Crystal record: GaIn2N3 (Cmcm)

This crystal was built from AlB2N3 (Cmcm; itself made from BN by substitution) by replacing Al by Ga, then replacing B by In.

Method
r2SCAN+rVV10: meta-GGA DFT (VASP), gave the structure
HSE06: hybrid DFT (VASP), at the r2SCAN+rVV10 geometry
rev-vdW-DF2: plane-wave DFT (VASP), relaxed for itself
r2SCAN: meta-GGA DFT (VASP), at the r2SCAN+rVV10 geometry

Computing times, on virtual CPUs of a shared Intel Xeon server
Method | k-points | One run
r2SCAN+rVV10 (VASP) | 7×7×3 | 4.4 min on 2 CPUs
rev-vdW-DF2 (VASP) | 7×7×3 | 2.8 min on 2 CPUs
r2SCAN (VASP) | 7×7×3 | 4 min on 2 CPUs
HSE06 (VASP) | 4×4×2 | 8.3 min on 16 CPUs
One run is the wall time to compute the 12-atom cell from scratch, at fixed geometry with those k-points, plus any analysis of its bands, orbitals and charges, which differs between methods.

The cell's proportions changed by 67% as it relaxed. A machine-learned potential finds that this structure, once disturbed, distorts and gains at least 142 meV per atom.

Structure
Orthorhombic, Cmcm (No. 63), with a = 3.553 Å, b = 18.885 Å, c = 4.819 Å
In 4c (0, 0.0582, 1/4), 4c (0, 0.3810, 1/4)
N 4c (0, 0.6218, 1/4), 4c (0, 0.0555, 3/4), 4c (0, 0.2680, 1/4)
Ga 4c (0, 0.7242, 1/4)

In has 5 N at 2.13 to 2.41 Å; Ga has 5 N at 1.93 to 2.41 Å.

Properties
Property | Method and value
Band gap (eV) | r2SCAN+rVV10 gives 0.51, HSE06 gives 1.25, rev-vdW-DF2 gives 0.02, r2SCAN gives 0.62
Formation energy (eV/atom) | r2SCAN+rVV10 gives −0.169, rev-vdW-DF2 gives −0.006
Volume per atom (Å³) | r2SCAN+rVV10 gives 13.47, rev-vdW-DF2 gives 13.79
Harmonic-mean electron mass (m_e) | r2SCAN+rVV10 gives 0.080
Harmonic-mean hole mass (m_e) | r2SCAN+rVV10 gives 0.21

In r2SCAN+rVV10 the valence edge is mainly N p; the conduction edge is mainly N s and In s.